HfPtAuCu (I-4m2)

This crystal was derived from HfPtPdCu (I-4m2) by replacing Pd by Au.

The geometry is from PBEsol (our DFT code, 420 eV cutoff) under symmetry constraints. Values from the machine-learned potential PET-MAD-S 1.6 follow a separate relaxation.

Computing times, on virtual CPUs of a shared AMD EPYC server
Method | k-points | One run
PBEsol (our DFT code) | 13×13×13 | 75 s on 1 CPU
r2SCAN (our DFT code) | 13×13×13 | 1.7 min on 1 CPU
MVS (VASP) | 13×13×13 | not given
HSE06 (our DFT code) | 11×11×11 | 47 s on 12 CPUs
PET-MAD-S 1.6 | n/a | under 1 s on 1 CPU
One run is the wall time to compute the 4-atom cell from scratch, at fixed geometry with those k-points, plus any analysis of its bands, orbitals and charges, which differs between methods.

The plasma energy is the unscreened one, from the bands' slopes on the Fermi surface, which was sampled on a fine grid of its own, and not on the k-mesh. It is not the plasmon's energy, which is shifted by transitions between bands. Among metals that have been measured, Drude fits to optical data mostly come within 10% of such values for simple and noble metals. They are up to about 40% lower for transition metals and their compounds, and lower still for strongly correlated ones. The mean over directions is a root mean square, and can be far from the value in any one direction: here the values in the basal plane and along c differ by a factor of up to 1.9. Spin-orbit coupling can matter with Au, Hf and Pt: in tests on metals with 5d elements, it lowered the plasma energy by 5% typically and 17% at most. The product ρλ of resistivity and mean free path follows from the Fermi surface alone, which was sampled on a fine grid of its own, and not on the k-mesh. It assumes one mean free path λ for all electrons, and gives neither ρ nor λ by itself. The smaller it is, the less resistivity a thin film's or wire's surfaces add. As a guide to real films it is rough: among metals that have been measured, fits to resistivity against thickness match it for some, and are larger for most, at times tenfold. The mean over directions is a harmonic one, and can be far from the value in any one direction: here the values in the basal plane and along c differ by a factor of up to 2.3. Spin-orbit coupling can matter with Au, Hf and Pt: in tests on W and Pt, it raised ρλ by 10 to 25%.

Property | PBEsol | PET-MAD-S 1.6
Formation energy (eV/atom) | −0.585 | −0.629
Volume per atom (Å³) | 15.72 | 15.94
Drude plasma energy (mean over directions), in eV | 2.63 | n/a
Resistivity times mean free path, ρλ (mean over directions), in 10⁻¹⁶ Ω m² | 26.4 | n/a

It has no band gap in PBEsol. It has none in HSE06 either.

At 0 K, PET-MAD-S 1.6 finds no imaginary vibration in a supercell of 32 atoms.

The crystal is tetragonal (I-4m2). Its primitive cell in POSCAR format:
HfPtAuCu
1.0
-1.9892 1.9892 3.9736
1.9892 -1.9892 3.9736
1.9892 1.9892 -3.9736
Cu Au Hf Pt
1 1 1 1
Direct
0.5 0.5 0
0.25 0.75 0.5
0 0 0
0.75 0.25 0.5